Relaxed structures: Pt3TeS4Se

In Pt3TeS4Se, a fraction x of the Pt atoms was replaced by Pd. Every composition used one cell of 9 atoms with 3 of these sites, and the atoms and the lattice relaxed.

Pt3TeS4Se (R3), relaxed in r2SCAN+D3(BJ) (our DFT code):
{"group": "R3", "cell": {"a": 6.337, "c": 15.524}, "sites": [["Pt", "9b", 0.0039, 0.3417, 0.6694], ["S", "3a", 0, 0, 0.9277], ["S", "9b", 0.0115, 0.6694, 0.4133], ["Se", "3a", 0, 0, 0.2505], ["Te", "3a", 0, 0, 0.5737]]}

Pt3TeS4Se (R3), relaxed in optB88-vdW (CP2K):
{"group": "R3", "cell": {"a": 6.413, "c": 15.811}, "sites": [["Pt", "9b", 0.0043, 0.3426, 0.6699], ["S", "3a", 0, 0, 0.9279], ["S", "9b", 0.0108, 0.6693, 0.4135], ["Se", "3a", 0, 0, 0.2499], ["Te", "3a", 0, 0, 0.572]]}

PdPt2TeS4Se (P1), relaxed in rVV10 (our DFT code):
9
Lattice="3.2464 1.8743 5.0669 -3.2388 1.8761 5.0612 0.0053 -3.7372 5.0591" pbc="T T T"
Se 0.006 0.004 3.742
Pt -1.03 -1.887 5.105
Pt 2.165 0.058 5.1
Pd -1.12 1.847 5.116
S 1.146 -1.829 6.323
S -2.184 -0.073 6.326
S 1.054 1.914 6.334
Te 0.01 0 8.665
S 0.006 0.019 14.037

PdPt2TeS4Se (P1), relaxed in optB88-vdW (CP2K):
9
Lattice="3.2161 1.857 5.1658 -3.2077 1.8583 5.1594 0.0054 -3.7027 5.1577" pbc="T T T"
Se 0.006 0.004 3.837
Pt -1.017 -1.871 5.211
Pt 2.144 0.06 5.208
Pd -1.111 1.828 5.222
S 1.132 -1.815 6.424
S -2.165 -0.071 6.426
S 1.049 1.897 6.434
Te 0.01 -0.001 8.833
S 0.009 0.018 14.336

Pd2PtTeS4Se (P1), relaxed in rVV10 (our DFT code):
9
Lattice="3.2497 1.8699 4.9852 -3.2399 1.8699 4.9792 0.0049 -3.7491 4.9858" pbc="T T T"
Se 0.003 -0.007 3.658
Pt -1.027 -1.9 5.022
Pd 2.166 0.054 5.029
Pd -1.119 1.837 5.036
S -2.166 -0.087 6.244
S 1.131 -1.844 6.254
S 1.051 1.924 6.254
Te 0.002 -0.016 8.512
S 0.016 0.001 13.792

Pd2PtTeS4Se (P1), relaxed in optB88-vdW (CP2K):
9
Lattice="3.2201 1.8525 5.0587 -3.2121 1.8527 5.0537 0.0041 -3.7164 5.0606" pbc="T T T"
Se 0.003 -0.007 3.728
Pt -1.015 -1.884 5.105
Pd 2.144 0.056 5.112
Pd -1.112 1.818 5.118
S 1.119 -1.833 6.33
S -2.149 -0.085 6.319
S 1.045 1.91 6.329
Te 0 -0.016 8.634
S 0.014 -0.002 14.018

Pd3TeS4Se (R3), relaxed in rVV10 (our DFT code):
{"group": "R3", "cell": {"a": 6.49, "c": 14.747}, "sites": [["Pd", "9b", 0.0043, 0.3438, 0.6698], ["S", "3a", 0, 0, 0.9207], ["S", "9b", 0.0119, 0.6717, 0.4196], ["Se", "3a", 0, 0, 0.243], ["Te", "3a", 0, 0, 0.5682]]}

Pd3TeS4Se (R3), relaxed in optB88-vdW (CP2K):
{"group": "R3", "cell": {"a": 6.437, "c": 14.921}, "sites": [["Pd", "9b", 0.0043, 0.3444, 0.6703], ["S", "3a", 0, 0, 0.9219], ["S", "9b", 0.0115, 0.6708, 0.4186], ["Se", "3a", 0, 0, 0.2437], ["Te", "3a", 0, 0, 0.5678]]}
